Computed properties of Pd7InGe2 (I4/mmm)

The starting structure is a calculated one from the Alexandria database (agm005868765).

The geometry is from r2SCAN (our DFT code, 500 eV cutoff) under symmetry constraints. Values from PBEsol (our DFT code) and the machine-learned potential PET-OMAD-S follow a separate relaxation.

Computing times, on virtual CPUs of a shared AMD EPYC server
Method | k-points | One run
r2SCAN (our DFT code) | 8×8×8 | 68 s on 1 CPU
r2SCAN (VASP) | 8×8×8 | not given
PBEsol (our DFT code) | 8×8×8 | 51 s on 1 CPU
OFR2 (VASP) | 8×8×8 | not given
mBEEF (VASP) | 8×8×8 | not given
r2SCAN (our DFT code, second run) | 8×8×8 | 51 s on 1 CPU
HSE06 (our DFT code) | 8×8×8 | 48 s on 16 CPUs
PET-OMAD-S | n/a | under 1 s on 1 CPU
One run is the wall time to compute the 10-atom cell from scratch, at fixed geometry with those k-points, plus any analysis of its bands, orbitals and charges, which differs between methods.

The density of states is a broadened average over interpolated bands, and can be 20% or more from the value at the Fermi level itself.

data_Pd7InGe2
_symmetry_space_group_name_H-M 'I4/mmm'
_symmetry_Int_Tables_number 139
_cell_length_a 4.04
_cell_length_b 4.04
_cell_length_c 19.837
_cell_angle_alpha 90
_cell_angle_beta 90
_cell_angle_gamma 90
loop_
_atom_site_label
_atom_site_fract_x
_atom_site_fract_y
_atom_site_fract_z
Ge1 0 0 0.1733
Pd1 0 0 0
Pd2 0 0.5 0.25
Pd3 0 0.5 0.1012
In1 0 0 0.5

At 0 K, PBEsol finds no imaginary vibration at the zone centre.

Property | r2SCAN | PBEsol | PET-OMAD-S
Formation energy (eV/atom) | −0.514 | −0.510 | −0.522
Volume per atom (Å³) | 16.19 | 15.87 | 15.85
Bulk modulus (GPa) | n/a | 168 | 158
Density of states at E_F (states/eV per atom) | 0.29 | 0.30 | n/a
Shear modulus (GPa) | n/a | 54 | 51
Debye temperature from elasticity (K) | n/a | 302 | 293
Highest phonon at Γ (cm⁻¹) | n/a | 246 | 245

It has no band gap in r2SCAN. It has none in HSE06 either.